Crystal record: BaPtNiAl5 (Imm2)

The starting structure is a calculated one from the Open Quantum Materials Database.

Method
Our DFT code relaxed the cell in r2SCAN, with our DFT code's soft PAW datasets, plane waves to 500 eV, Gaussian smearing of 0.1 eV. A copy was also relaxed with PBEsol (our DFT code) and the machine-learned potential SevenNet-0.

Computing times, on virtual CPUs of a shared AMD EPYC server
Method | k-points | One run
r2SCAN (our DFT code) | 11×11×11 | 2.2 min on 2 CPUs
r2SCAN (VASP) | 11×11×11 | not given
PBEsol (our DFT code) | 11×11×11 | 2.5 min on 1 CPU
mBEEF (VASP) | 11×11×11 | not given
r2SCAN (our DFT code, second run) | 11×11×11 | 87 s on 2 CPUs
HSE06 (our DFT code) | 10×10×10 | 80 s on 16 CPUs
SevenNet-0 | n/a | under 1 s on 1 CPU
One run is the wall time to compute the 8-atom cell from scratch, at fixed geometry with those k-points, plus any analysis of its bands, orbitals and charges, which differs between methods.

The properties listed below are for a state with no moment on Ni. The density of states is a broadened average over interpolated bands, and can be 20% or more from the value at the Fermi level itself.

Structure
data_BaPtNiAl5
_symmetry_space_group_name_H-M 'Imm2'
_symmetry_Int_Tables_number 44
_cell_length_a 4.131
_cell_length_b 7.206
_cell_length_c 10.314
_cell_angle_alpha 90
_cell_angle_beta 90
_cell_angle_gamma 90
loop_
_atom_site_label
_atom_site_fract_x
_atom_site_fract_y
_atom_site_fract_z
Al1 0.5 0 0.4896
Al2 0 0.1822 0.3308
Al3 0 0.1955 0.6668
Ni1 0.5 0 0.2707
Ba1 0 0 0.9995
Pt1 0 0.5 0.2231

Properties
Property | r2SCAN | PBEsol | SevenNet-0
Formation energy (eV/atom) | −0.673 | −0.633 | −0.636
Volume per atom (Å³) | 19.19 | 18.75 | 19.58
Bulk modulus (GPa) | n/a | 79 | n/a
Density of states at E_F (states/eV per atom) | 0.30 | 0.32 | n/a
Shear modulus (GPa) | n/a | 53 | n/a
Debye temperature from elasticity (K) | n/a | 373 | n/a
Highest phonon at Γ (cm⁻¹) | n/a | 439 | 412

It has no band gap in r2SCAN. It has none in HSE06 either.

Stability
At 0 K, PBEsol finds no imaginary vibration at the zone centre, though SevenNet-0 finds it unstable against strain.